Hf2TiAl (P4/mmm)

This crystal was modelled from Hf2ZrAl (P4/mmm) by replacing Zr by Ti.

Structure relaxed by r2SCAN in our DFT code. Relaxed separately: PBEsol (our DFT code).

Computing times, on virtual CPUs of a shared AMD EPYC server
Method | k-points | One run
r2SCAN (our DFT code) | 9×9×8 | 33 s on 1 CPU
PBEsol (our DFT code) | 9×9×8 | 21 s on 1 CPU
SCAN+rVV10 (VASP) | 9×9×8 | not given
SCAN (VASP) | 9×9×8 | not given
HSE06 (our DFT code) | 7×7×7 | 49 s on 2 CPUs
HISS (our DFT code) | 7×7×7 | 47 s on 2 CPUs
RPA@r2SCAN (VASP) | n/a | not given
PBEsol+DMFT (w2dynamics) | 12×12×12 | not given
One run is the wall time to compute the 4-atom cell from scratch, at fixed geometry with those k-points, plus any analysis of its bands, orbitals and charges, which differs between methods. The RPA's time for a cell covers about twenty starts of its program, on the primitive cell and several k-meshes, which count as one run. DMFT's k-points and times are for primitive cells, which can have fewer atoms, and one run covers its bands and all the iterations of its loop.

The plasma energy is the unscreened one, from the bands' slopes on the Fermi surface, which was sampled on a fine grid of its own, and not on the k-mesh. It is not the plasmon's energy, which is shifted by transitions between bands. Among metals that have been measured, Drude fits to optical data mostly come within 10% of such values for simple and noble metals. They are up to about 40% lower for transition metals and their compounds, and lower still for strongly correlated ones. The mean over directions is a root mean square. Spin-orbit coupling can matter with Hf: in tests on metals with 5d elements, it lowered the plasma energy by 5% typically and 17% at most. The resistivity is only the part that phonons cause in a perfect, ordered crystal, by the Boltzmann equation with harmonic phonons and no thermal expansion. In tests, half of 74 compounds measured 1.1 to 2 times r2SCAN's value, or 1.2 to 2.1 times PBEsol's, in part from their defects. A quarter measured more, carbides often several times as much, and a few about a third less than was computed. Spin-orbit coupling is left out, and can matter with Hf: in tests with Ta, W, Re, Ir and Pt, leaving it out put the resistivity 4 to 36% low. The mean over directions is the inverse of the mean conductivity, and is near a polycrystal's value.

The crystal is tetragonal (P4/mmm). Its primitive cell in extended XYZ format, in Å:
4
Lattice="4.2648 0 0 0 4.2648 0 0 0 4.1722" pbc="T T T"
Al 2.132 2.132 0
Ti 0 0 0
Hf 0 2.132 2.086
Hf 2.132 0 2.086

Method | Formation energy (eV/atom) | Volume per atom (Å³) | Resistivity from phonons at 300 K (mean over directions), in μΩ cm | Drude plasma energy (mean over directions), in eV
r2SCAN | −0.241 | 18.97 | 45.4 | 3.49
PBEsol | −0.244 | 18.48 | 38.7 | 3.51

It has no band gap in r2SCAN, and the states at the Fermi level are mainly Hf d and Ti d. It has none in HSE06 or HISS either. Dynamical mean-field theory (PBEsol+DMFT in w2dynamics; U = 3.7 eV and J = 0.57 eV on Ti d) describes the paramagnet at 600 K. Such results depend on U and J. The paramagnet is a Fermi liquid. It has a mass enhancement of 1.1 and no large unscreened d moment.

At 0 K, r2SCAN finds no imaginary vibration in a supercell of 108 atoms. The RPA's numerical error is about 5 meV per atom in a crystal with a clear gap and 15 in one without, or at times three times that, so it doesn't resolve smaller differences. In RPA@r2SCAN (VASP), at the r2SCAN geometry, this crystal's formation energy from the elements is −0.210 eV/atom.